Relaxed structures: RbH

In RbH, every Rb atom was replaced by K or Cs. Each began in the structure of RbH, and the atoms and the lattice relaxed within its symmetry.

RbH (Pm-3m), relaxed in HSE06 (our DFT code):
{"group": "Pm-3m", "cell": {"a": 3.595}, "sites": [["H", "1b", 0.5, 0.5, 0.5], ["Rb", "1a", 0, 0, 0]]}

RbH (Pm-3m), relaxed in PBEsol (our DFT code):
{"group": "Pm-3m", "cell": {"a": 3.521}, "sites": [["H", "1b", 0.5, 0.5, 0.5], ["Rb", "1a", 0, 0, 0]]}

RbH (Pm-3m), relaxed in LDA (ABINIT):
{"group": "Pm-3m", "cell": {"a": 3.427}, "sites": [["H", "1b", 0.5, 0.5, 0.5], ["Rb", "1a", 0, 0, 0]]}

KH (Pm-3m), relaxed in HSE06 (our DFT code):
{"group": "Pm-3m", "cell": {"a": 3.391}, "sites": [["H", "1b", 0.5, 0.5, 0.5], ["K", "1a", 0, 0, 0]]}

KH (Pm-3m), relaxed in PBEsol (our DFT code):
{"group": "Pm-3m", "cell": {"a": 3.335}, "sites": [["H", "1b", 0.5, 0.5, 0.5], ["K", "1a", 0, 0, 0]]}

KH (Pm-3m), relaxed in r2SCAN (our DFT code):
{"group": "Pm-3m", "cell": {"a": 3.365}, "sites": [["H", "1b", 0.5, 0.5, 0.5], ["K", "1a", 0, 0, 0]]}

CsH (Pm-3m), relaxed in HSE06 (our DFT code):
{"group": "Pm-3m", "cell": {"a": 3.832}, "sites": [["Cs", "1a", 0, 0, 0], ["H", "1b", 0.5, 0.5, 0.5]]}

KH (Pm-3m), held on the lattice of RbH, relaxed in HSE06 (our DFT code):
{"group": "Pm-3m", "cell": {"a": 3.595}, "sites": [["H", "1b", 0.5, 0.5, 0.5], ["K", "1a", 0, 0, 0]]}

KH (Pm-3m), held on the lattice of RbH, relaxed in PBEsol (our DFT code):
{"group": "Pm-3m", "cell": {"a": 3.521}, "sites": [["H", "1b", 0.5, 0.5, 0.5], ["K", "1a", 0, 0, 0]]}

KH (Pm-3m), held on the lattice of RbH, relaxed in r2SCAN (our DFT code):
{"group": "Pm-3m", "cell": {"a": 3.57}, "sites": [["H", "1b", 0.5, 0.5, 0.5], ["K", "1a", 0, 0, 0]]}
